Relaxed structures: NiPtF6

In NiPtF6, every F atom was replaced by H, Cl or Br. Each began in the structure of NiPtF6, and the atoms and the lattice relaxed within its symmetry.

NiPtF6 (R-3), spin-polarized, relaxed in r2SCAN (our DFT code):
{"group": "R-3", "cell": {"a": 4.915, "c": 13.637}, "sites": [["F", "18f", 0.0041, 0.3496, 0.2496], ["Ni", "3a", 0, 0, 0], ["Pt", "3b", 0, 0, 0.5]]}

NiPtF6 (R-3), spin-polarized, relaxed in r2SCANh (our DFT code):
{"group": "R-3", "cell": {"a": 4.92, "c": 13.619}, "sites": [["F", "18f", 0.0058, 0.3529, 0.2492], ["Ni", "3a", 0, 0, 0], ["Pt", "3b", 0, 0, 0.5]]}

NiPtF6 (R-3), spin-polarized, relaxed in BLYP (SIESTA):
{"group": "R-3", "cell": {"a": 5.065, "c": 13.872}, "sites": [["F", "18f", 0.0037, 0.3509, 0.2499], ["Ni", "3a", 0, 0, 0], ["Pt", "3b", 0, 0, 0.5]]}

NiPtH6 (R-3), relaxed in PBEsol (our DFT code):
{"group": "R-3", "cell": {"a": 4.242, "c": 10.856}, "sites": [["H", "18f", 0.0074, 0.3582, 0.7469], ["Ni", "3a", 0, 0, 0], ["Pt", "3b", 0, 0, 0.5]]}

NiPtH6 (R-3), relaxed in HSE06 (our DFT code):
{"group": "R-3", "cell": {"a": 4.368, "c": 11.033}, "sites": [["H", "18f", 0.0075, 0.6127, 0.7476], ["Ni", "3a", 0, 0, 0], ["Pt", "3b", 0, 0, 0.5]]}

NiPtH6 (R-3), relaxed in BLYP (SIESTA):
{"group": "R-3", "cell": {"a": 4.605, "c": 11.378}, "sites": [["H", "18f", 0.0072, 0.5632, 0.7479], ["Ni", "3a", 0, 0, 0], ["Pt", "3b", 0, 0, 0.5]]}

NiPtCl6 (R-3), spin-polarized, relaxed in r2SCAN (our DFT code):
{"group": "R-3", "cell": {"a": 5.937, "c": 16.186}, "sites": [["Cl", "18f", 0.0046, 0.678, 0.5832], ["Ni", "3a", 0, 0, 0], ["Pt", "3b", 0, 0, 0.5]]}

NiPtCl6 (R-3), spin-polarized, relaxed in PBEsol (our DFT code):
{"group": "R-3", "cell": {"a": 5.843, "c": 15.973}, "sites": [["Cl", "18f", 0.0019, 0.6608, 0.2507], ["Ni", "3a", 0, 0, 0], ["Pt", "3b", 0, 0, 0.5]]}

NiPtCl6 (R-3), spin-polarized, relaxed in HSE06 (our DFT code):
{"group": "R-3", "cell": {"a": 5.994, "c": 16.183}, "sites": [["Cl", "18f", 0.0051, 0.6833, 0.5824], ["Ni", "3a", 0, 0, 0], ["Pt", "3b", 0, 0, 0.5]]}

NiPtCl6 (R-3), spin-polarized, relaxed in BLYP (SIESTA):
{"group": "R-3", "cell": {"a": 6.141, "c": 16.528}, "sites": [["Cl", "18f", 0.0042, 0.6579, 0.2505], ["Ni", "3a", 0, 0, 0], ["Pt", "3b", 0, 0, 0.5]]}

NiPtBr6 (R-3), spin-polarized, not the ground state, relaxed in PBEsol (our DFT code):
{"group": "R-3", "cell": {"a": 6.219, "c": 16.92}, "sites": [["Br", "18f", 0.0009, 0.3397, 0.2512], ["Ni", "3a", 0, 0, 0], ["Pt", "3b", 0, 0, 0.5]]}

NiPtBr6 (R-3), spin-polarized, not the ground state, relaxed in r2SCANh (our DFT code):
{"group": "R-3", "cell": {"a": 6.33, "c": 17.192}, "sites": [["Br", "18f", 0.0028, 0.678, 0.583], ["Ni", "3a", 0, 0, 0], ["Pt", "3b", 0, 0, 0.5]]}

NiPtBr6 (R-3), spin-polarized, not the ground state, relaxed in HSE06 (our DFT code):
{"group": "R-3", "cell": {"a": 6.377, "c": 17.164}, "sites": [["Br", "18f", 0.004, 0.6815, 0.5828], ["Ni", "3a", 0, 0, 0], ["Pt", "3b", 0, 0, 0.5]]}

NiPtBr6 (R-3), spin-polarized, not the ground state, relaxed in BLYP (SIESTA):
{"group": "R-3", "cell": {"a": 6.598, "c": 17.532}, "sites": [["Br", "18f", 0.0022, 0.3473, 0.2512], ["Ni", "3a", 0, 0, 0], ["Pt", "3b", 0, 0, 0.5]]}
